Magnetic moments of Ta3Mn2FeC (Fd-3m)

The starting structure is that of Mo3Fe3C (Fd-3m), with the Fe on one of its sites replaced by Mn, and Mo replaced by Ta.

Method
VASP relaxed the atoms and the lattice in PBE, with PBE PAW potentials (C, Mn_pv, Fe_pv, Ta_pv), a 520 eV cutoff, Gaussian smearing of 0.1 eV and 4×4×4 k-points along the computed cell's own vectors. The spins are collinear and spin–orbit coupling is left out, so no moment has an orbital part. An atom's moment is the part within a sphere round it, so the atoms' moments needn't add up to the cell's. In a test, such moments on V to Ni lay typically 0.2 to 0.4 μB from measured ordered moments.

Computing times, on virtual CPUs of a shared Intel Xeon server
Method | k-points | Work | Runs | Total CPU time
PBE (VASP) | 4×4×4 | 1 cell of 28 atoms, relaxed | 4 | 14 h
A total includes any relaxation, mostly from another method's geometry, and further runs for band edges, spin states, other properties or references, whose cells and meshes can differ.

The PBE formation energy is against the pure elements, each relaxed by the same method, and has no fitted corrections. In a test on known compounds, such values lay typically 0.05 eV per atom from measured enthalpies, and over 0.18 in one case of ten. It doesn't show whether the crystal is stable against other compounds.

Structure
The crystal is cubic (Fd-3m). Its 28-atom cell in fractional coordinates:
a, b, c = 8.073, 8.073, 8.073 Å; α, β, γ = 60°, 60°, 60°
C 0.125 0.625 0.625
C 0.625 0.125 0.625
C 0.625 0.625 0.125
C 0.625 0.625 0.625
Mn 0.2354 0.9215 0.9215
Mn 0.9215 0.2354 0.9215
Mn 0.9215 0.9215 0.2354
Mn 0.9215 0.9215 0.9215
Mn 0.0146 0.3285 0.3285
Mn 0.3285 0.0146 0.3285
Mn 0.3285 0.3285 0.0146
Mn 0.3285 0.3285 0.3285
Fe 0.625 0.125 0.125
Fe 0.125 0.625 0.125
Fe 0.125 0.125 0.625
Fe 0.125 0.125 0.125
Ta 0.3058 0.3058 0.6942
Ta 0.6942 0.6942 0.3058
Ta 0.3058 0.6942 0.3058
Ta 0.6942 0.3058 0.6942
Ta 0.6942 0.3058 0.3058
Ta 0.3058 0.6942 0.6942
Ta 0.9442 0.9442 0.5558
Ta 0.5558 0.5558 0.9442
Ta 0.9442 0.5558 0.9442
Ta 0.5558 0.9442 0.5558
Ta 0.5558 0.9442 0.9442
Ta 0.9442 0.5558 0.5558

Spin moments in μB, in the same order of atoms:
PBE: 0.00 0.00 0.00 0.00 1.47 1.47 1.47 1.47 1.47 1.47 1.47 1.47 1.47 1.47 1.47 1.47 −0.14 −0.14 −0.14 −0.14 −0.14 −0.14 −0.14 −0.14 −0.14 −0.14 −0.14 −0.14

Results
Property | Method and value
Net spin moment of the 28-atom cell | PBE gives 15.25 μB
Formation energy | PBE gives −0.335 eV/atom
Volume | PBE gives 13.29 Å³ per atom

In PBE the state given has parallel spins, and no gap or one of under 0.1 eV. Its spins started with sizes of 4 μB on Mn and 3 μB on Fe. The crystal was first relaxed from a start with parallel spins, and two other patterns of signs were then tried at that geometry. Both ended with much the same moments as the first. An order that wasn't tried may lie lower. The relaxation kept the symmetry of the atoms and their starting spins. Any distortions of under 0.02 Å were then averaged out.